Relaxed structures: LiLuTe2

In LiLuTe2, every Li atom was replaced by Na, Cu or Ag. Each began in the structure of LiLuTe2, and the atoms and the lattice relaxed within its symmetry.

LiLuTe2 (R-3m), relaxed in PBEsol:
{"group": "R-3m", "cell": {"a": 4.211, "c": 20.75}, "sites": [["Li", "3a", 0, 0, 0], ["Lu", "3b", 0, 0, 0.5], ["Te", "6c", 0, 0, 0.251]]}

NaLuTe2 (R-3m), relaxed in HSE06:
{"group": "R-3m", "cell": {"a": 4.352, "c": 22.566}, "sites": [["Lu", "3b", 0, 0, 0.5], ["Na", "3a", 0, 0, 0], ["Te", "6c", 0, 0, 0.2428]]}

CuLuTe2 (R-3m), unstable to distortion according to a learned potential, relaxed in HSE06:
{"group": "R-3m", "cell": {"a": 4.23, "c": 20.268}, "sites": [["Cu", "3a", 0, 0, 0], ["Lu", "3b", 0, 0, 0.5], ["Te", "6c", 0, 0, 0.2553]]}

CuLuTe2 (R-3m), unstable to distortion according to a learned potential, relaxed in PBEsol:
{"group": "R-3m", "cell": {"a": 4.143, "c": 19.848}, "sites": [["Cu", "3a", 0, 0, 0], ["Lu", "3b", 0, 0, 0.5], ["Te", "6c", 0, 0, 0.2579]]}

CuLuTe2 (R-3m), unstable to distortion according to a learned potential, relaxed in r2SCAN:
{"group": "R-3m", "cell": {"a": 4.21, "c": 20.171}, "sites": [["Cu", "3a", 0, 0, 0], ["Lu", "3b", 0, 0, 0.5], ["Te", "6c", 0, 0, 0.2559]]}

AgLuTe2 (R-3m), unstable to distortion according to a learned potential, relaxed in HSE06:
{"group": "R-3m", "cell": {"a": 4.33, "c": 21.138}, "sites": [["Ag", "3a", 0, 0, 0], ["Lu", "3b", 0, 0, 0.5], ["Te", "6c", 0, 0, 0.2491]]}

AgLuTe2 (R-3m), unstable to distortion according to a learned potential, relaxed in PBEsol:
{"group": "R-3m", "cell": {"a": 4.267, "c": 20.519}, "sites": [["Ag", "3a", 0, 0, 0], ["Lu", "3b", 0, 0, 0.5], ["Te", "6c", 0, 0, 0.2514]]}

AgLuTe2 (R-3m), unstable to distortion according to a learned potential, relaxed in r2SCAN:
{"group": "R-3m", "cell": {"a": 4.322, "c": 21.067}, "sites": [["Ag", "3a", 0, 0, 0], ["Lu", "3b", 0, 0, 0.5], ["Te", "6c", 0, 0, 0.2492]]}
